Relaxed structures: PbSnP2

Biaxial strain was applied to PbSnP2 in the (0001) plane. Positive strain is tensile. Indices refer to the conventional cell of the ordered crystal (R3m). The atoms and the rest of the lattice relaxed, so that the only stress is the imposed one.

PbSnP2 (R3m), +1.5% biaxial strain in the (0001) plane, relaxed in PBE+D3(BJ) (VASP):
{"group": "R3m", "cell": {"a": 4.08, "c": 26.019}, "sites": [["P", "3a", 0, 0, 0.1078], ["P", "3a", 0, 0, 0.637], ["Pb", "3a", 0, 0, 0.4931], ["Sn", "3a", 0, 0, 0.0121]]}

PbSnP2 (R3m), +3% biaxial strain in the (0001) plane, relaxed in PBE+D3(BJ) (VASP):
{"group": "R3m", "cell": {"a": 4.14, "c": 25.816}, "sites": [["P", "3a", 0, 0, 0.1082], ["P", "3a", 0, 0, 0.6372], ["Pb", "3a", 0, 0, 0.4929], ["Sn", "3a", 0, 0, 0.0117]]}

PbSnP2 (R3m), +4.5% biaxial strain in the (0001) plane, relaxed in PBE+D3(BJ) (VASP):
{"group": "R3m", "cell": {"a": 4.2, "c": 25.537}, "sites": [["P", "3a", 0, 0, 0.3629], ["P", "3a", 0, 0, 0.8912], ["Pb", "3a", 0, 0, 0.507], ["Sn", "3a", 0, 0, 0.9888]]}

PbSnP2 (R3m), +4.5% biaxial strain in the (0001) plane, other dimensions held, relaxed in PBE+D3(BJ) (VASP):
{"group": "R3m", "cell": {"a": 4.2, "c": 26.155}, "sites": [["P", "3a", 0, 0, 0.3613], ["P", "3a", 0, 0, 0.8921], ["Pb", "3a", 0, 0, 0.5089], ["Sn", "3a", 0, 0, 0.9878]]}
